Relaxed structures: Ta2AsP

Films of Ta2AsP with (100) faces were cut to different thicknesses. Each has the bulk's composition, and bare surfaces. Indices refer to the conventional cell of the ordered crystal (Imm2). On the tetragonal axes of the simpler crystal in which P and As aren't told apart, (100) is of the type {100}. The in-plane lattice was held at the bulk's, and all atoms relaxed.

Ta2AsP (Imm2), relaxed in PBEsol (Quantum ESPRESSO):
{"group": "Imm2", "cell": {"a": 3.349, "b": 3.39, "c": 11.447}, "sites": [["As", "2b", 0, 0.5, 0.0829], ["P", "2a", 0, 0, 0.8323], ["Ta", "2a", 0, 0, 0.2548], ["Ta", "2b", 0, 0.5, 0.4952]]}

The (100) surface of Ta2AsP (Imm2), 5.0 Å film, relaxed in PBEsol (Quantum ESPRESSO):
12
Lattice="3.39 0 0 0 11.4471 0 0 0 16.3503" pbc="T T F"
As 1.695 6.757 6.305
Ta 0 8.755 6.544
Ta 1.695 11.042 6.534
P 0 3.953 6.592
As 0 0.852 8.175
Ta 1.695 3.022 8.175
Ta 0 5.827 8.175
P 1.695 9.364 8.175
P 0 3.953 9.759
Ta 0 8.755 9.806
Ta 1.695 11.042 9.816
As 1.695 6.757 10.045

The (100) surface of Ta2AsP (Imm2), 6.7 Å film, relaxed in PBEsol (Quantum ESPRESSO):
16
Lattice="3.39 0 0 0 11.4471 0 0 0 18.0255" pbc="T T F"
As 1.695 6.825 6.329
P 0 3.932 6.393
Ta 1.695 11.014 6.621
Ta 0 8.755 6.775
Ta 1.695 2.939 7.952
Ta 0 5.732 8.039
As 0 0.873 8.095
P 1.695 9.503 8.439
P 0 3.78 9.587
As 1.695 6.596 9.93
Ta 1.695 0.008 9.986
Ta 0 8.662 10.073
Ta 1.695 3.032 11.25
Ta 0 5.29 11.404
P 1.695 9.655 11.632
As 0 1.102 11.696

The (100) surface of Ta2AsP (Imm2), 8.4 Å film, relaxed in PBEsol (Quantum ESPRESSO):
20
Lattice="3.39 0 0 0 11.4471 0 0 0 19.7006" pbc="T T F"
As 1.695 6.803 6.324
Ta 1.695 11.048 6.518
P 0 3.819 6.551
Ta 0 8.764 6.62
As 0 0.922 8.054
Ta 0 5.711 8.059
Ta 1.695 2.976 8.195
P 1.695 9.504 8.284
P 0 3.913 9.85
As 1.695 6.621 9.85
Ta 0 8.585 9.85
Ta 1.695 11.44 9.85
P 1.695 9.504 11.417
Ta 1.695 2.976 11.506
As 0 0.922 11.646
Ta 0 5.711 11.641
P 0 3.819 13.15
Ta 0 8.764 13.08
Ta 1.695 11.048 13.183
As 1.695 6.803 13.377

The (100) surface of Ta2AsP (Imm2), 10.1 Å film, relaxed in PBEsol (Quantum ESPRESSO):
24
Lattice="3.39 0 0 0 11.4471 0 0 0 21.3758" pbc="T T F"
As 1.695 6.793 6.299
P 0 3.845 6.494
Ta 1.695 11.013 6.571
Ta 0 8.744 6.697
Ta 0 5.722 8.022
As 0 0.906 8.057
Ta 1.695 2.973 8.101
P 1.695 9.469 8.353
P 0 3.884 9.768
As 1.695 6.663 9.812
Ta 1.695 11.433 9.86
Ta 0 8.637 9.989
Ta 1.695 2.914 11.386
Ta 0 5.71 11.515
As 0 0.939 11.564
P 1.695 9.608 11.607
P 0 3.746 13.023
As 1.695 6.629 13.319
Ta 0 8.696 13.275
Ta 1.695 11.445 13.354
Ta 1.695 3.021 14.679
Ta 0 5.29 14.805
P 1.695 9.569 14.882
As 0 1.069 15.077
